Crystal record: Cu2HgSiS3Te (Cm)

Cu2HgSiS3Te was derived from Cu2HgSiSe3Te (Cm) by replacing Se by S.

Method
The geometry is from r2SCAN (our DFT code, 500 eV cutoff) under symmetry constraints. Values from the hybrid HSE06 (VASP) and PBEsol (our DFT code) follow a separate relaxation.

Computing times, on virtual CPUs of a shared AMD EPYC server
Method | k-points | One run
r2SCAN (our DFT code) | 5×5×5 | 96 s on 1 CPU
PBEsol (our DFT code) | 5×5×5 | 46 s on 1 CPU
r2SCAN+D3(BJ) (GPAW) | 5×5×5 | not given
HSE06 (VASP) | 3×3×3 | not given
HSE12s (our DFT code) | 3×3×3 | 1.9 min on 1 CPU
One run is the wall time to compute the 8-atom cell from scratch, at fixed geometry with those k-points, plus any analysis of its bands, orbitals and charges, which differs between methods. Semilocal runs correct the energies, forces and stresses of HSE06 (VASP) and HSE12s (our DFT code) for a coarse k-mesh, and a single run's time leaves them out.

Spin-orbit coupling is left out of the properties listed below, though the crystal holds Hg and Te. The formation energy's elemental references include the S8 molecule. The HSE06 k-mesh is coarse, which can put its gap about 0.05 eV off.

Structure
{"space_group": "Cm (No. 8)", "abc_angstrom": [8.027, 7.975, 6.559], "angles": [90, 125.85, 90], "sites": [["Si", "2a", 0.0351, 0, 0.5359], ["Cu", "4b", 0.4916, 0.2758, 0.9898], ["S", "2a", 0.1039, 0, 0.2626], ["S", "4b", 0.1436, 0.2167, 0.7776], ["Te", "2a", 0.6505, 0, 0.2335], ["Hg", "2a", 0.4941, 0, 0.5065]]}

Properties
Property | Method and value
Band gap (eV) | r2SCAN gives 0.52, HSE06 gives 1.25, PBEsol gives 0.30
Formation energy (eV/atom) | r2SCAN gives −0.391, HSE06 gives −0.413, PBEsol gives −0.328
Volume per atom (Å³) | r2SCAN gives 21.27, HSE06 gives 21.52, PBEsol gives 20.71
Bulk modulus (GPa) | PBEsol gives 74
Harmonic-mean electron mass (m_e) | PBEsol gives 0.111
Shear modulus (GPa) | PBEsol gives 27

In r2SCAN the gap is nearly direct; the valence edge is mainly Cu d, Te p and S p.

Stability
At 0 K, r2SCAN finds no imaginary vibration at the zone centre.